Relaxed structures: NiCu4

In NiCu4, a fraction x of the Ni atoms was replaced by Rh. Every composition used one cell of 10 atoms with 2 of these sites, and the atoms and the lattice relaxed.

NiCu4 (C2/m), relaxed in PBEsol:
{"group": "C2/m", "cell": {"a": 4.319, "b": 2.506, "c": 10.333, "beta": 97.91}, "sites": [["Cu", "4i", 0.1006, 0.5, 0.803], ["Cu", "4i", 0.1998, 0, 0.6011], ["Ni", "2a", 0, 0, 0]]}

NiRhCu8 (P2/m), relaxed in HISS:
{"group": "P2/m", "cell": {"a": 4.432, "b": 2.556, "c": 10.615, "beta": 97.61}, "sites": [["Cu", "2m", 0.2001, 0, 0.5991], ["Cu", "2m", 0.4066, 0, 0.1996], ["Cu", "2n", 0.0996, 0.5, 0.7972], ["Cu", "2n", 0.3014, 0.5, 0.3991], ["Ni", "1e", 0.5, 0.5, 0], ["Rh", "1a", 0, 0, 0]]}

NiRhCu8 (P2/m), relaxed in HSE06:
{"group": "P2/m", "cell": {"a": 4.433, "b": 2.568, "c": 10.607, "beta": 97.44}, "sites": [["Cu", "2m", 0.2001, 0, 0.5991], ["Cu", "2m", 0.4064, 0, 0.1998], ["Cu", "2n", 0.0995, 0.5, 0.7972], ["Cu", "2n", 0.3014, 0.5, 0.3992], ["Ni", "1e", 0.5, 0.5, 0], ["Rh", "1a", 0, 0, 0]]}

RhCu4 (C2/m), relaxed in PBEsol:
{"group": "C2/m", "cell": {"a": 4.466, "b": 2.581, "c": 10.444, "beta": 98.12}, "sites": [["Cu", "4i", 0.0974, 0.5, 0.7926], ["Cu", "4i", 0.1994, 0, 0.5979], ["Rh", "2a", 0, 0, 0]]}

RhCu4 (C2/m), relaxed in r2SCAN:
{"group": "C2/m", "cell": {"a": 4.485, "b": 2.593, "c": 10.478, "beta": 98.11}, "sites": [["Cu", "4i", 0.0976, 0.5, 0.7924], ["Cu", "4i", 0.1995, 0, 0.5978], ["Rh", "2a", 0, 0, 0]]}
